Triclinic TaVZr2Se8 from first principles

TaVZr2Se8 was derived from TaSnSe4 (C2/m) by replacing 50% of the Ta by V in an ordered pattern, then replacing Sn by Zr.

How was it computed?
Our DFT code relaxed the cell in r2SCAN+rVV10, with our DFT code's soft PAW datasets, plane waves to 500 eV, Gaussian smearing of 0.1 eV. That geometry also served for SCAN+rVV10 (VASP). A copy was also relaxed with rVV10 (our DFT code).

Computing times, on virtual CPUs of a shared AMD EPYC server
Method | k-points | One run
r2SCAN+rVV10 (our DFT code) | 6×5×5 | 1.9 min on 6 CPUs
rVV10 (our DFT code) | 6×5×5 | 3.7 min on 2 CPUs
r2SCAN (our DFT code) | 6×5×5 | 4.8 min on 2 CPUs
SCAN+rVV10 (VASP) | 6×5×5 | not given
HISS (our DFT code) | 3×3×3 | 6.7 min on 4 CPUs
HSE06 (our DFT code) | 6×5×5 | 3.3 min on 16 CPUs
PBEsol+DMFT (w2dynamics) | 6×6×6 | not given
One run is the wall time to compute the 12-atom cell from scratch, at fixed geometry with those k-points, plus any analysis of its bands, orbitals and charges, which differs between methods. DMFT's k-points and times are for primitive cells, which can have fewer atoms, and one run covers its bands and all the iterations of its loop.

r2SCAN+rVV10 tends to overstate a metal's moments. SCAN+rVV10 is the meta-GGA SCAN with nonlocal correlation for dispersion forces. The density of states is a broadened average over interpolated bands, and can be 20% or more from the value at the Fermi level itself. Bulk TaVZr2Se8 was computed with parallel spins. At its relaxed geometry under rVV10, the lower of two antiparallel starts ends within 15 meV per magnetic atom, so the true order is left open.

Where are the atoms?
The crystal is triclinic, P-1 (No. 2), with a = 7.134 Å, b = 7.188 Å, c = 7.323 Å, α = 105.0°, β = 104.6°, γ = 118.4°. Its sites are Se 2i (0.299, 0.049, 0.828), 2i (0.204, 0.455, 0.675), 2i (0.207, 0.467, 0.162), 2i (0.288, 0.035, 0.339); Zr 1a (0, 0, 0), 1h (1/2, 1/2, 1/2); V 1b (0, 0, 1/2); Ta 1e (1/2, 1/2, 0).

What does the calculation predict?
Method | Formation energy (eV/atom) | Spin moment per atom (μB) | Volume per atom (Å³) | Density of states within 0.4 eV of E_F (states/eV per atom)
r2SCAN+rVV10 | −1.214 | 0.17 | 23.89 | 0.28
rVV10 | −0.969 | 0.16 | 24.19 | 0.45
SCAN+rVV10 | n/a | 0.17 | n/a | 0.33

It has no band gap in r2SCAN+rVV10, and the states at the Fermi level are mainly V d and Se p. Dynamical mean-field theory (PBEsol+DMFT in w2dynamics; U = 4.9 eV and J = 0.64 eV on V d; a static U of 3 eV on Se p) describes the paramagnet at 600 K. Such results depend on U and J, and some true Mott insulators stay metals. The paramagnet is a metal whose quasiparticles are damped, so its mass enhancement is rough. It has a mass enhancement of 3.1 and unscreened d moments of up to 2.0 μB.